Relaxed structures: Zr2TiSiO8

In Zr2TiSiO8, one Ti atom in 4 was replaced by Sb or Bi. All runs used one cell of 48 atoms, in which the atoms and the lattice relaxed.

Sb substituting for Ti in Zr2TiSiO8 (I-4m2), 1 in 4, spin-polarized, relaxed in PBE (VASP):
{"group": "I-42m", "cell": {"a": 9.587, "c": 12.6}, "sites": [["O", "8i", 0.0966, 0.0966, 0.4021], ["O", "8i", 0.0982, 0.0982, 0.8847], ["O", "8i", 0.1584, 0.1584, 0.7052], ["O", "8i", 0.1595, 0.1595, 0.2146], ["O", "16j", 0.0923, 0.4007, 0.3495], ["O", "16j", 0.1536, 0.3363, 0.0358], ["Sb", "2a", 0, 0, 0], ["Si", "8i", 0.2476, 0.2476, 0.1227], ["Ti", "2b", 0, 0, 0.5], ["Ti", "4d", 0, 0.5, 0.25], ["Zr", "4c", 0, 0.5, 0], ["Zr", "4e", 0, 0, 0.2572], ["Zr", "8i", 0.2491, 0.2491, 0.3709]]}

Bi substituting for Ti in Zr2TiSiO8 (I-4m2), 1 in 4, spin-polarized, relaxed in PBE (VASP):
48
Lattice="-0.0453 6.7693 -6.2961 6.8371 0 6.3445 6.7464 0 -6.2476" pbc="T T T"
O 6.504 5.457 -10.863
Si 6.715 3.437 -7.854
O 6.748 2.161 -6.813
O 6.693 4.616 -6.678
Ti 10.118 3.424 -6.249
O 4.608 3.407 -5.022
O 11.4 3.367 -4.973
O 8.811 3.494 -4.995
Zr 6.714 3.385 -4.745
O 6.549 1.317 -4.567
O 6.473 5.421 -4.276
O 10.13 1.226 -3.576
O 3.339 5.548 -3.624
O 3.526 1.236 -3.53
O 10.318 5.538 -3.482
Bi 7.243 0.002 -3.113
Zr 3.399 3.357 -3.127
Zr 10.19 3.417 -3.078
O 5.525 3.302 -2.656
O 1.22 3.523 -2.686
O 8.012 3.251 -2.638
O 12.317 3.472 -2.607
O 5.648 0.002 -1.782
Zr 10.419 0.002 -1.67
Zr 3.537 0.002 -1.617
Si 6.76 3.337 -1.558
O 10.28 2.097 -1.262
O 3.488 4.677 -1.31
O 8.37 0.002 -1.217
O 3.337 2.079 -1.209
O 10.129 4.695 -1.16
O 6.794 4.613 -0.517
O 6.739 2.158 -0.382
Ti 10.164 3.35 0.047
Zr 6.722 0.002 0.162
O 4.558 0.002 0.431
O 11.099 0.002 0.407
O 2.049 0.002 0.597
O 8.551 0.002 1.318
O 8.856 3.28 1.301
Si 3.37 0.002 1.552
Zr 6.76 3.389 1.551
Si 10.127 0.002 1.727
O 6.518 1.353 2.02
Ti 7.045 0.002 3.088
O 5.717 0.002 4.406
O 8.274 0.002 4.462
Zr 6.877 0.002 6.225
